Na3MnTlIn (C2221)

The starting structure is that of Na2Tl (C2221), with the Na on one of its sites replaced by Mn, and the Tl on one of its sites replaced by In.

VASP relaxed the atoms and the lattice in PBE, with PBE PAW potentials (Na_pv, Mn_pv, In_d, Tl_d), a 520 eV cutoff, Gaussian smearing of 0.1 eV and 4×4×3 k-points along the computed cell's own vectors. The spins are collinear and spin–orbit coupling is left out, so no moment has an orbital part. An atom's moment is the part within a sphere round it, so the atoms' moments needn't add up to the cell's. In a test, such moments on V to Ni lay typically 0.2 to 0.4 μB from measured ordered moments. In a test, a search of spin orders like the one below ended with antiparallel spins for three in four known antiferromagnets, and with parallel ones for seven in eight ferromagnets.

Computing times, on virtual CPUs of a shared Intel Xeon server
Method | k-points | Work | Runs | Total CPU time
PBE (VASP) | 4×4×3 | 1 cell of 24 atoms, relaxed | 10 | 12 h
A total includes any relaxation, mostly from another method's geometry, and further runs for band edges, spin states, other properties or references, whose cells and meshes can differ.

A machine-learned potential finds that the relaxed structure, once disturbed, distorts and gains about 27 meV per atom or more. The atoms moved far, or the cell changed much in shape, as it relaxed. So its bonds may not be those of the starting structure. The PBE formation energy is against the pure elements, each relaxed by the same method, and has no fitted corrections. In a test on known compounds, such values lay typically 0.05 eV per atom from measured enthalpies, and over 0.18 in one case of ten.

The crystal is orthorhombic (C2221). Its 24-atom cell in JSON:
{"lattice_angstrom": [[3.7862, -7.853, 0.0], [3.7862, 7.853, 0.0], [0.0, 0.0, 11.2479]], "species": ["Na", "Na", "Na", "Na", "Na", "Na", "Na", "Na", "Na", "Na", "Na", "Na", "Mn", "Mn", "Mn", "Mn", "In", "In", "In", "In", "Tl", "Tl", "Tl", "Tl"], "fractional": [[0.0258, 0.9742, 0.25], [0.9742, 0.0258, 0.75], [0.7647, 0.7647, 0.5], [0.2353, 0.2353, 0.0], [0.5688, 0.9539, 0.685], [0.4312, 0.0461, 0.185], [0.9539, 0.5688, 0.315], [0.0461, 0.4312, 0.815], [0.434, 0.2422, 0.4368], [0.566, 0.7578, 0.9368], [0.2422, 0.434, 0.5632], [0.7578, 0.566, 0.0632], [0.798, 0.1422, 0.3634], [0.202, 0.8578, 0.8634], [0.1422, 0.798, 0.6366], [0.8578, 0.202, 0.1366], [0.7905, 0.5921, 0.7724], [0.2095, 0.4079, 0.2724], [0.5921, 0.7905, 0.2276], [0.4079, 0.2095, 0.7276], [0.3832, 0.8455, 0.4373], [0.6168, 0.1545, 0.9373], [0.8455, 0.3832, 0.5627], [0.1545, 0.6168, 0.0627]]}

Spin moments in μB, in the same order of atoms:
PBE: 0.00 0.00 0.00 0.00 0.00 0.00 0.00 0.00 0.00 0.00 0.00 0.00 3.80 3.80 −3.80 −3.80 0.00 0.00 0.00 0.00 0.00 0.00 0.00 0.00

Net spin moment of the 24-atom cell: PBE gives 0.00 μB
Formation energy: PBE gives 0.171 eV/atom
Volume: PBE gives 27.87 Å³ per atom

In PBE the state given has antiparallel spins that cancel, and no gap or one of under 0.1 eV. Its spins started with sizes of 4 μB on Mn. The crystal was first relaxed from a start with parallel spins, and two other patterns of signs were then tried at that geometry. The lower lay 22 meV per atom of Mn below the first state, so it was relaxed in its turn and is the one given. The first had parallel spins, with a net moment of 15.73 μB for this cell. An order that wasn't tried may lie lower. The relaxation kept the symmetry of the atoms and their starting spins. Any distortions of under 0.02 Å were then averaged out.

As the formation energy is positive, the crystal is unstable against its elements in this method.